Relaxed structures: Mg2Ag3Cd3

A uniaxial stress strained Mg2Ag3Cd3 along [1-100]. Positive strain is tensile. The atoms and the rest of the lattice relaxed, so that the only stress is the imposed one.

Mg2Ag3Cd3 (P-6m2), -1.6% uniaxial strain along [1-100], relaxed in r2SCAN (VASP):
{"group": "Amm2", "cell": {"a": 4.809, "b": 6.077, "c": 10.288}, "sites": [["Ag", "2b", 0.5, 0, 0.1679], ["Ag", "4e", 0.5, 0.2473, 0.4149], ["Cd", "2a", 0, 0, 0.8359], ["Cd", "4d", 0, 0.2457, 0.0833], ["Mg", "2a", 0, 0, 0.3352], ["Mg", "2b", 0.5, 0, 0.6646]]}

Mg2Ag3Cd3 (P-6m2), -1.6% uniaxial strain along [1-100], relaxed in PBEsol (VASP):
{"group": "Amm2", "cell": {"a": 4.771, "b": 6.017, "c": 10.193}, "sites": [["Ag", "2b", 0.5, 0, 0.1675], ["Ag", "4e", 0.5, 0.2481, 0.4152], ["Cd", "2a", 0, 0, 0.8358], ["Cd", "4d", 0, 0.2457, 0.0831], ["Mg", "2a", 0, 0, 0.335], ["Mg", "2b", 0.5, 0, 0.6649]]}

Mg2Ag3Cd3 (P-6m2), -0.8% uniaxial strain along [1-100], relaxed in r2SCAN (VASP):
{"group": "Amm2", "cell": {"a": 4.802, "b": 6.056, "c": 10.372}, "sites": [["Ag", "2b", 0.5, 0, 0.1684], ["Ag", "4e", 0.5, 0.2471, 0.4153], ["Cd", "2a", 0, 0, 0.8357], ["Cd", "4d", 0, 0.246, 0.0826], ["Mg", "2a", 0, 0, 0.3342], ["Mg", "2b", 0.5, 0, 0.6657]]}

Mg2Ag3Cd3 (P-6m2), -0.8% uniaxial strain along [1-100], relaxed in PBEsol (VASP):
{"group": "Amm2", "cell": {"a": 4.763, "b": 5.997, "c": 10.276}, "sites": [["Ag", "2b", 0.5, 0, 0.1679], ["Ag", "4e", 0.5, 0.2479, 0.4156], ["Cd", "2a", 0, 0, 0.8358], ["Cd", "4d", 0, 0.246, 0.0826], ["Mg", "2a", 0, 0, 0.3341], ["Mg", "2b", 0.5, 0, 0.6658]]}

Mg2Ag3Cd3 (P-6m2), +0.8% uniaxial strain along [1-100], relaxed in r2SCAN (VASP):
{"group": "Amm2", "cell": {"a": 4.784, "b": 6.024, "c": 10.539}, "sites": [["Ag", "2b", 0.5, 0, 0.831], ["Ag", "4e", 0.5, 0.2468, 0.5841], ["Cd", "2a", 0, 0, 0.1641], ["Cd", "4d", 0, 0.2465, 0.9183], ["Mg", "2a", 0, 0, 0.6674], ["Mg", "2b", 0.5, 0, 0.3325]]}

Mg2Ag3Cd3 (P-6m2), +0.8% uniaxial strain along [1-100], relaxed in PBEsol (VASP):
{"group": "Amm2", "cell": {"a": 4.745, "b": 5.967, "c": 10.441}, "sites": [["Ag", "2b", 0.5, 0, 0.8315], ["Ag", "4e", 0.5, 0.2475, 0.5839], ["Cd", "2a", 0, 0, 0.1641], ["Cd", "4d", 0, 0.2465, 0.9184], ["Mg", "2a", 0, 0, 0.6674], ["Mg", "2b", 0.5, 0, 0.3325]]}

Mg2Ag3Cd3 (P-6m2), +1.6% uniaxial strain along [1-100], relaxed in r2SCAN (VASP):
{"group": "Amm2", "cell": {"a": 4.775, "b": 6.01, "c": 10.623}, "sites": [["Ag", "2b", 0.5, 0, 0.8308], ["Ag", "4e", 0.5, 0.2466, 0.5839], ["Cd", "2a", 0, 0, 0.164], ["Cd", "4d", 0, 0.2468, 0.9188], ["Mg", "2a", 0, 0, 0.6682], ["Mg", "2b", 0.5, 0, 0.3316]]}

Mg2Ag3Cd3 (P-6m2), +1.6% uniaxial strain along [1-100], relaxed in PBEsol (VASP):
{"group": "Amm2", "cell": {"a": 4.736, "b": 5.954, "c": 10.524}, "sites": [["Ag", "2b", 0.5, 0, 0.8313], ["Ag", "4e", 0.5, 0.2473, 0.5836], ["Cd", "2a", 0, 0, 0.1639], ["Cd", "4d", 0, 0.2467, 0.9188], ["Mg", "2a", 0, 0, 0.6682], ["Mg", "2b", 0.5, 0, 0.3316]]}

Mg2Ag3Cd3 (P-6m2), +1.6% uniaxial strain along [1-100], other dimensions held, relaxed in r2SCAN (VASP):
{"group": "Amm2", "cell": {"a": 4.795, "b": 6.037, "c": 10.623}, "sites": [["Ag", "2b", 0.5, 0, 0.8309], ["Ag", "4e", 0.5, 0.2466, 0.584], ["Cd", "2a", 0, 0, 0.1639], ["Cd", "4d", 0, 0.2465, 0.9187], ["Mg", "2a", 0, 0, 0.6679], ["Mg", "2b", 0.5, 0, 0.3319]]}

Mg2Ag3Cd3 (P-6m2), +1.6% uniaxial strain along [1-100], other dimensions held, relaxed in PBEsol (VASP):
{"group": "Amm2", "cell": {"a": 4.755, "b": 5.98, "c": 10.524}, "sites": [["Ag", "2b", 0.5, 0, 0.8314], ["Ag", "4e", 0.5, 0.2474, 0.5837], ["Cd", "2a", 0, 0, 0.1638], ["Cd", "4d", 0, 0.2464, 0.9187], ["Mg", "2a", 0, 0, 0.6679], ["Mg", "2b", 0.5, 0, 0.332]]}
